Tetragonal Ta4CoP from first principles

The starting structure is Materials Project mp-1103012.

Method
VASP relaxed the atoms and the lattice in PBE, with PBE PAW potentials (P, Co, Ta_pv), a 520 eV cutoff, Gaussian smearing of 0.1 eV and 4×4×5 k-points along the computed cell's own vectors. The spins are collinear and spin–orbit coupling is left out, so no moment has an orbital part. An atom's moment is the part within a sphere round it, so the atoms' moments needn't add up to the cell's.

Computing times, on virtual CPUs of a shared Intel Xeon server
Method | k-points | Work | Runs | Total CPU time
PBE (VASP) | 4×4×5 | 1 cell of 12 atoms, relaxed | 8 | 3.9 h
A total includes any relaxation, mostly from another method's geometry, and further runs for band edges, spin states, other properties or references, whose cells and meshes can differ.

The PBE formation energy is against the pure elements, each relaxed by the same method, and has no fitted corrections. In a test on known compounds, such values lay typically 0.05 eV per atom from measured enthalpies, and over 0.18 in one case of ten. It doesn't show whether the crystal is stable against other compounds.

Structure
The crystal is tetragonal, P4/mcc (No. 124), with a = 6.147 Å, c = 4.981 Å. These and the sites are of the conventional cell, and the computed one has 12 atoms.

Element | Site | Position | Spin moment in PBE (μB)
P | 2c | 1/2, 1/2, 1/4 | 0.00
Co | 2a | 0, 0, 1/4 | 0.00
Ta | 8m | 0.3322, 0.1566, 0 | 0.00

Results
Property | Method and value
Net spin moment of the 12-atom cell | PBE gives 0.00 μB
Formation energy | PBE gives −0.474 eV/atom
Volume | PBE gives 15.69 Å³ per atom

In PBE the state given has no atom with a moment of 0.1 μB or more, and no gap or one of under 0.1 eV. Its spins started with sizes of 2.5 μB on Co. The crystal was first relaxed from a start with parallel spins, and two other patterns of signs were then tried at that geometry. Both ended with much the same moments as the first. An order that wasn't tried may lie lower. The relaxation kept the symmetry of the atoms and their starting spins. Any distortions of under 0.02 Å were then averaged out.